Relaxed structures: Sn

Films of Sn with (111) faces were cut to different thicknesses. Each has the bulk's composition, and bare surfaces. The in-plane lattice was held at the bulk's, and all atoms relaxed.

The (111) surface of Sn (Fm-3m), 8.2 Å film, relaxed in PBEsol (GPAW):
3
Lattice="3.3433 0 0 -1.6716 2.8954 0 0 0 18.4719" pbc="T T F"
Sn 0 1.93 6.739
Sn 1.672 0.965 9.236
Sn 0 0 11.733

The (111) surface of Sn (Fm-3m), 10.9 Å film, relaxed in PBEsol (GPAW):
4
Lattice="3.3433 0 0 -1.6716 2.8954 0 0 0 21.2078" pbc="T T F"
Sn 0 1.93 6.548
Sn 1.672 0.965 9.197
Sn 0 0 12.01
Sn 0 1.93 14.66

The (111) surface of Sn (Fm-3m), 13.7 Å film, relaxed in PBEsol (GPAW):
5
Lattice="3.3433 0 0 -1.6716 2.8954 0 0 0 23.9438" pbc="T T F"
Sn 0 1.93 6.673
Sn 1.672 0.965 9.216
Sn 0 0 11.972
Sn 0 1.93 14.728
Sn 1.672 0.965 17.271

The (111) surface of Sn (Fm-3m), 16.4 Å film, relaxed in PBEsol (GPAW):
6
Lattice="3.3433 0 0 -1.6716 2.8954 0 0 0 26.6797" pbc="T T F"
Sn 0 1.93 6.586
Sn 1.672 0.965 9.188
Sn 0 0 11.922
Sn 0 1.93 14.757
Sn 1.672 0.965 17.492
Sn 0 0 20.093
